Tetragonal Sc3Ir2In from first principles

This crystal was modelled from Sc3Ir2Zn (P4/mmm) by replacing Zn by In.

Method
r2SCAN: meta-GGA DFT (our DFT code), gave the structure
HSE06: hybrid DFT (our DFT code), relaxed for itself

Computing times, on virtual CPUs of a shared AMD EPYC server
Method | k-points | One run
r2SCAN (our DFT code) | 11×11×4 | 41 s on 1 CPU
LAK (VASP) | 11×11×4 | not given
HSE06 (our DFT code) | 9×9×3 | 36 s on 4 CPUs
HISS (our DFT code) | 9×9×3 | 42 s on 4 CPUs
One run is the wall time to compute the 6-atom cell from scratch, at fixed geometry with those k-points, plus any analysis of its bands, orbitals and charges, which differs between methods.

The plasma energy is the unscreened one, from the bands' slopes on the Fermi surface, which was sampled on a fine grid of its own, and not on the k-mesh. It is not the plasmon's energy, which is shifted by transitions between bands. Among metals that have been measured, Drude fits to optical data mostly come within 10% of such values for simple and noble metals. They are up to about 40% lower for transition metals and their compounds, and lower still for strongly correlated ones. The mean over directions is a root mean square. Spin-orbit coupling can matter with Ir: in tests on metals with 5d elements, it lowered the plasma energy by 5% typically and 17% at most. The resistivity is only the part that phonons cause in a perfect, ordered crystal, by the Boltzmann equation with harmonic phonons and no thermal expansion. In tests, half of 74 compounds measured 1.1 to 2 times r2SCAN's value, or 1.2 to 2.1 times PBEsol's, in part from their defects. A quarter measured more, carbides often several times as much, and a few about a third less than was computed. Spin-orbit coupling is left out, and can matter with Ir: in tests with Ta, W, Re, Ir and Pt, leaving it out put the resistivity 4 to 36% low. The mean over directions is the inverse of the mean conductivity, and is near a polycrystal's value. HSE06 tends to make a metal's bands too wide and its moments too large, so a GGA is often nearer to measurement.

Structure
data_Sc3Ir2In
_symmetry_space_group_name_H-M 'P4/mmm'
_symmetry_Int_Tables_number 123
_cell_length_a 3.139
_cell_length_b 3.139
_cell_length_c 11.4
_cell_angle_alpha 90
_cell_angle_beta 90
_cell_angle_gamma 90
loop_
_atom_site_label
_atom_site_fract_x
_atom_site_fract_y
_atom_site_fract_z
Sc1 0 0 0
Sc2 0 0 0.2925
In1 0.5 0.5 0.5
Ir1 0.5 0.5 0.1494

Properties
Property | r2SCAN | HSE06
Formation energy (eV/atom) | −0.957 | −1.020
Volume per atom (Å³) | 18.72 | 18.68
Resistivity from phonons at 300 K (mean over directions), in μΩ cm | 18.9 | n/a
Drude plasma energy (mean over directions), in eV | 3.73 | n/a

It has no band gap in r2SCAN. It has none in HSE06 or HISS either.

Stability
At 0 K, r2SCAN finds no imaginary vibration in a supercell of 192 atoms.